Relaxed structures: TaPt

In TaPt, every Pt atom was replaced by Ni, Cu or Au. Each began in the structure of TaPt, and the atoms and the lattice relaxed within its symmetry.

TaNi (P4/nmm), relaxed in MS-PBEl (VASP):
{"group": "P4/nmm", "origin": 2, "cell": {"a": 3.134, "c": 5.766}, "sites": [["Ni", "2c", 0.25, 0.25, 0.3853], ["Ta", "2c", 0.25, 0.25, 0.8402]]}

TaCu (P4/nmm), unstable to distortion according to a learned potential, relaxed in PBEsol (our DFT code):
{"group": "P4/nmm", "origin": 2, "cell": {"a": 3.219, "c": 5.706}, "sites": [["Cu", "2c", 0.25, 0.25, 0.393], ["Ta", "2c", 0.25, 0.25, 0.8575]]}

TaCu (P4/nmm), unstable to distortion according to a learned potential, relaxed in LDA (VASP):
{"group": "P4/nmm", "origin": 2, "cell": {"a": 3.204, "c": 5.637}, "sites": [["Cu", "2c", 0.25, 0.25, 0.3932], ["Ta", "2c", 0.25, 0.25, 0.8579]]}

TaCu (P4/nmm), unstable to distortion according to a learned potential, relaxed in MS-PBEl (VASP):
{"group": "P4/nmm", "origin": 2, "cell": {"a": 3.213, "c": 5.756}, "sites": [["Cu", "2c", 0.25, 0.25, 0.3963], ["Ta", "2c", 0.25, 0.25, 0.858]]}

TaCu (P4/nmm), unstable to distortion according to a learned potential, relaxed in HSE06 (our DFT code):
{"group": "P4/nmm", "origin": 2, "cell": {"a": 3.247, "c": 5.761}, "sites": [["Cu", "2c", 0.25, 0.25, 0.3932], ["Ta", "2c", 0.25, 0.25, 0.8596]]}

TaAu (P4/nmm), relaxed in MS-PBEl (VASP):
{"group": "P4/nmm", "origin": 2, "cell": {"a": 3.401, "c": 5.958}, "sites": [["Au", "2c", 0.25, 0.25, 0.3756], ["Ta", "2c", 0.25, 0.25, 0.8684]]}

TaAu (P4/nmm), relaxed in HSE06 (our DFT code):
{"group": "P4/nmm", "origin": 2, "cell": {"a": 3.41, "c": 6.019}, "sites": [["Au", "2c", 0.25, 0.25, 0.3757], ["Ta", "2c", 0.25, 0.25, 0.8709]]}

TaAu (P4/nmm), held on the lattice of TaPt, relaxed in r2SCAN (our DFT code):
{"group": "P4/nmm", "origin": 2, "cell": {"a": 3.345, "c": 5.97}, "sites": [["Au", "2c", 0.25, 0.25, 0.3749], ["Ta", "2c", 0.25, 0.25, 0.8684]]}

TaAu (P4/nmm), held on the lattice of TaPt, relaxed in PBEsol (our DFT code):
{"group": "P4/nmm", "origin": 2, "cell": {"a": 3.334, "c": 5.913}, "sites": [["Au", "2c", 0.25, 0.25, 0.3756], ["Ta", "2c", 0.25, 0.25, 0.8681]]}

TaAu (P4/nmm), held on the lattice of TaPt, relaxed in LDA (VASP):
{"group": "P4/nmm", "origin": 2, "cell": {"a": 3.322, "c": 5.875}, "sites": [["Au", "2c", 0.25, 0.25, 0.3757], ["Ta", "2c", 0.25, 0.25, 0.8685]]}

TaAu (P4/nmm), held on the lattice of TaPt, relaxed in MS-PBEl (VASP):
{"group": "P4/nmm", "origin": 2, "cell": {"a": 3.337, "c": 5.908}, "sites": [["Au", "2c", 0.25, 0.25, 0.3761], ["Ta", "2c", 0.25, 0.25, 0.8678]]}

TaAu (P4/nmm), held on the lattice of TaPt, relaxed in HSE06 (our DFT code):
{"group": "P4/nmm", "origin": 2, "cell": {"a": 3.334, "c": 5.983}, "sites": [["Au", "2c", 0.25, 0.25, 0.3761], ["Ta", "2c", 0.25, 0.25, 0.8693]]}
